Relaxed structures: CuCl2

Biaxial strain was applied to CuCl2 in the (010) plane. Positive strain is tensile. The atoms and the rest of the lattice relaxed, so that the only stress is the imposed one.

CuCl2 (Pnnm), spin-polarized, unstable to distortion according to a learned potential, relaxed in rev-vdW-DF2 (VASP):
{"group": "Pnnm", "cell": {"a": 3.823, "b": 10.798, "c": 3.283}, "sites": [["Cl", "4g", 0.1831, 0.1295, 0], ["Cu", "2b", 0, 0, 0.5]]}

CuCl2 (Pnnm), -1% biaxial strain in the (010) plane, spin-polarized, relaxed in rev-vdW-DF2 (VASP):
{"group": "Pnnm", "cell": {"a": 3.785, "b": 10.904, "c": 3.25}, "sites": [["Cl", "4g", 0.184, 0.1293, 0], ["Cu", "2b", 0, 0, 0.5]]}

CuCl2 (Pnnm), -2% biaxial strain in the (010) plane, spin-polarized, relaxed in rev-vdW-DF2 (VASP):
{"group": "Pnnm", "cell": {"a": 3.747, "b": 11.013, "c": 3.217}, "sites": [["Cl", "4g", 0.1848, 0.1293, 0], ["Cu", "2b", 0, 0, 0.5]]}

CuCl2 (Pnnm), -3% biaxial strain in the (010) plane, spin-polarized, relaxed in rev-vdW-DF2 (VASP):
{"group": "Pnnm", "cell": {"a": 3.709, "b": 11.111, "c": 3.185}, "sites": [["Cl", "4g", 0.1863, 0.1292, 0], ["Cu", "2b", 0, 0, 0.5]]}

CuCl2 (Pnnm), -3% biaxial strain in the (010) plane, other dimensions held, spin-polarized, relaxed in rev-vdW-DF2 (VASP):
{"group": "Pnnm", "cell": {"a": 3.709, "b": 10.797, "c": 3.185}, "sites": [["Cl", "4g", 0.1942, 0.1313, 0], ["Cu", "2b", 0, 0, 0.5]]}
